Relaxed structures: TiSn3SSe7

In TiSn3SSe7, one Se atom in 28 (site 4 of 7) was replaced by N or P. All runs used one cell of 48 atoms, in which the atoms and the lattice relaxed.

N substituting for Se (site 4 of 7) in TiSn3SSe7 (P3m1), 1 in 28, spin-polarized, relaxed in r2SCAN+rVV10 (our DFT code):
{"group": "P3m1", "cell": {"a": 7.469, "c": 24.538}, "sites": [["N", "1a", 0, 0, 0.2851], ["S", "1a", 0, 0, 0.5678], ["S", "3d", 0.5009, 0.0018, 0.5672], ["Se", "1a", 0, 0, 0.061], ["Se", "1a", 0, 0, 0.8054], ["Se", "1b", "1/3", "2/3", 0.1914], ["Se", "1b", "1/3", "2/3", 0.4436], ["Se", "1b", "1/3", "2/3", 0.6881], ["Se", "1b", "1/3", "2/3", 0.9302], ["Se", "3d", 0.0002, 0.5001, 0.0611], ["Se", "3d", 0.3306, 0.1653, 0.4431], ["Se", "3d", 0.3318, 0.1659, 0.6886], ["Se", "3d", 0.3334, 0.1667, 0.9302], ["Se", "3d", 0.3353, 0.1677, 0.1873], ["Se", "3d", 0.5006, 0.0012, 0.8059], ["Se", "3d", 0.5025, 0.005, 0.3192], ["Sn", "1c", "2/3", "1/3", 0.2518], ["Sn", "1c", "2/3", "1/3", 0.5074], ["Sn", "1c", "2/3", "1/3", 0.9957], ["Sn", "3d", 0.1618, 0.3236, 0.2544], ["Sn", "3d", 0.1666, 0.3331, 0.5087], ["Sn", "3d", 0.1667, 0.3333, 0.9956], ["Ti", "1c", "2/3", "1/3", 0.7421], ["Ti", "3d", 0.1694, 0.3388, 0.7488]]}

N substituting for Se (site 4 of 7) in TiSn3SSe7 (P3m1), 1 in 28, spin-polarized, relaxed in rVV10 (our DFT code):
{"group": "P3m1", "cell": {"a": 7.644, "c": 23.9}, "sites": [["N", "1a", 0, 0, 0.2884], ["S", "1a", 0, 0, 0.5699], ["S", "3d", 0.502, 0.004, 0.5683], ["Se", "1a", 0, 0, 0.0655], ["Se", "1a", 0, 0, 0.8055], ["Se", "1b", "1/3", "2/3", 0.1909], ["Se", "1b", "1/3", "2/3", 0.4394], ["Se", "1b", "1/3", "2/3", 0.6849], ["Se", "1b", "1/3", "2/3", 0.9282], ["Se", "3d", 0.0001, 0.5001, 0.8073], ["Se", "3d", 0.0007, 0.5004, 0.066], ["Se", "3d", 0.3265, 0.1632, 0.4382], ["Se", "3d", 0.3323, 0.1662, 0.6866], ["Se", "3d", 0.3337, 0.1669, 0.9283], ["Se", "3d", 0.3348, 0.1674, 0.1843], ["Se", "3d", 0.5038, 0.0075, 0.323], ["Sn", "1c", "2/3", "1/3", 0.2511], ["Sn", "1c", "2/3", "1/3", 0.5042], ["Sn", "1c", "2/3", "1/3", 0.9976], ["Sn", "3d", 0.1591, 0.3182, 0.2563], ["Sn", "3d", 0.1666, 0.3332, 0.5077], ["Sn", "3d", 0.1666, 0.3333, 0.997], ["Ti", "1c", "2/3", "1/3", 0.7386], ["Ti", "3d", 0.1717, 0.3434, 0.7491]]}

N substituting for Se (site 4 of 7) in TiSn3SSe7 (P3m1), 1 in 28, spin-polarized, relaxed in BEEF-vdW (VASP):
{"group": "P3m1", "cell": {"a": 7.598, "c": 26.473}, "sites": [["N", "1a", 0, 0, 0.2824], ["S", "1a", 0, 0, 0.5636], ["S", "3d", 0.5005, 0.0009, 0.5633], ["Se", "1a", 0, 0, 0.0569], ["Se", "1a", 0, 0, 0.8014], ["Se", "1b", "1/3", "2/3", 0.1948], ["Se", "1b", "1/3", "2/3", 0.4471], ["Se", "1b", "1/3", "2/3", 0.6929], ["Se", "1b", "1/3", "2/3", 0.9337], ["Se", "3d", 0.0002, 0.5001, 0.057], ["Se", "3d", 0.3305, 0.1653, 0.6933], ["Se", "3d", 0.3319, 0.1659, 0.4467], ["Se", "3d", 0.3333, 0.1667, 0.9337], ["Se", "3d", 0.3371, 0.1685, 0.1909], ["Se", "3d", 0.5011, 0.0021, 0.8025], ["Se", "3d", 0.5024, 0.0048, 0.3153], ["Sn", "1c", "2/3", "1/3", 0.2522], ["Sn", "1c", "2/3", "1/3", 0.5077], ["Sn", "1c", "2/3", "1/3", 0.9954], ["Sn", "3d", 0.1615, 0.323, 0.254], ["Sn", "3d", 0.1666, 0.3332, 0.5083], ["Sn", "3d", 0.1667, 0.3333, 0.9954], ["Ti", "1c", "2/3", "1/3", 0.7387], ["Ti", "3d", 0.172, 0.3441, 0.7508]]}

P substituting for Se (site 4 of 7) in TiSn3SSe7 (P3m1), 1 in 28, spin-polarized, relaxed in r2SCAN+rVV10 (our DFT code):
{"group": "P3m1", "cell": {"a": 7.473, "c": 24.66}, "sites": [["P", "1a", 0, 0, 0.3156], ["S", "1a", 0, 0, 0.568], ["S", "3d", 0.0002, 0.5001, 0.5679], ["Se", "1a", 0, 0, 0.0591], ["Se", "1a", 0, 0, 0.8054], ["Se", "1b", "1/3", "2/3", 0.1899], ["Se", "1b", "1/3", "2/3", 0.4444], ["Se", "1b", "1/3", "2/3", 0.6887], ["Se", "1b", "1/3", "2/3", 0.9288], ["Se", "3d", 0.0008, 0.5004, 0.0592], ["Se", "3d", 0.0011, 0.5005, 0.805], ["Se", "3d", 0.3329, 0.1665, 0.4443], ["Se", "3d", 0.3338, 0.1669, 0.9291], ["Se", "3d", 0.3343, 0.1671, 0.6881], ["Se", "3d", 0.3381, 0.169, 0.1853], ["Se", "3d", 0.5011, 0.0022, 0.3179], ["Sn", "1c", "2/3", "1/3", 0.2519], ["Sn", "1c", "2/3", "1/3", 0.5089], ["Sn", "1c", "2/3", "1/3", 0.9945], ["Sn", "3d", 0.1622, 0.3244, 0.2529], ["Sn", "3d", 0.1666, 0.3332, 0.5091], ["Sn", "3d", 0.1667, 0.3334, 0.9941], ["Ti", "1c", "2/3", "1/3", 0.751], ["Ti", "3d", 0.1642, 0.3283, 0.745]]}

P substituting for Se (site 4 of 7) in TiSn3SSe7 (P3m1), 1 in 28, spin-polarized, relaxed in rVV10 (our DFT code):
{"group": "P3m1", "cell": {"a": 7.655, "c": 24.085}, "sites": [["P", "1a", 0, 0, 0.3176], ["S", "1a", 0, 0, 0.5703], ["S", "3d", 0.5001, 0.0001, 0.57], ["Se", "1a", 0, 0, 0.0628], ["Se", "1a", 0, 0, 0.8072], ["Se", "1b", "1/3", "2/3", 0.1878], ["Se", "1b", "1/3", "2/3", 0.4411], ["Se", "1b", "1/3", "2/3", 0.6882], ["Se", "1b", "1/3", "2/3", 0.9258], ["Se", "3d", 0.0012, 0.5006, 0.8057], ["Se", "3d", 0.002, 0.501, 0.0629], ["Se", "3d", 0.3318, 0.1659, 0.4408], ["Se", "3d", 0.3337, 0.1668, 0.6862], ["Se", "3d", 0.3348, 0.1674, 0.9266], ["Se", "3d", 0.3389, 0.1694, 0.1824], ["Se", "3d", 0.5017, 0.0034, 0.3214], ["Sn", "1c", "2/3", "1/3", 0.2521], ["Sn", "1c", "2/3", "1/3", 0.5082], ["Sn", "1c", "2/3", "1/3", 0.9956], ["Sn", "3d", 0.1621, 0.3241, 0.2538], ["Sn", "3d", 0.1666, 0.3331, 0.5088], ["Sn", "3d", 0.1667, 0.3334, 0.9944], ["Ti", "1c", "2/3", "1/3", 0.7544], ["Ti", "3d", 0.1612, 0.3224, 0.7432]]}

P substituting for Se (site 4 of 7) in TiSn3SSe7 (P3m1), 1 in 28, spin-polarized, relaxed in BEEF-vdW (VASP):
{"group": "P3m1", "cell": {"a": 7.604, "c": 26.653}, "sites": [["P", "1a", 0, 0, 0.3109], ["S", "1a", 0, 0, 0.5646], ["S", "3d", 0.0001, 0.5, 0.5645], ["Se", "1a", 0, 0, 0.0546], ["Se", "1a", 0, 0, 0.8015], ["Se", "1b", "1/3", "2/3", 0.1936], ["Se", "1b", "1/3", "2/3", 0.4488], ["Se", "1b", "1/3", "2/3", 0.6939], ["Se", "1b", "1/3", "2/3", 0.9322], ["Se", "3d", 0.0004, 0.5002, 0.0546], ["Se", "3d", 0.0023, 0.5012, 0.8011], ["Se", "3d", 0.3331, 0.1665, 0.4488], ["Se", "3d", 0.3335, 0.1668, 0.9323], ["Se", "3d", 0.3351, 0.1676, 0.6925], ["Se", "3d", 0.339, 0.1695, 0.189], ["Se", "3d", 0.5012, 0.0025, 0.314], ["Sn", "1c", "2/3", "1/3", 0.2519], ["Sn", "1c", "2/3", "1/3", 0.5095], ["Sn", "1c", "2/3", "1/3", 0.9936], ["Sn", "3d", 0.1618, 0.3235, 0.2528], ["Sn", "3d", 0.1666, 0.3333, 0.5096], ["Sn", "3d", 0.1667, 0.3334, 0.9934], ["Ti", "1c", "2/3", "1/3", 0.7555], ["Ti", "3d", 0.1613, 0.3227, 0.7438]]}
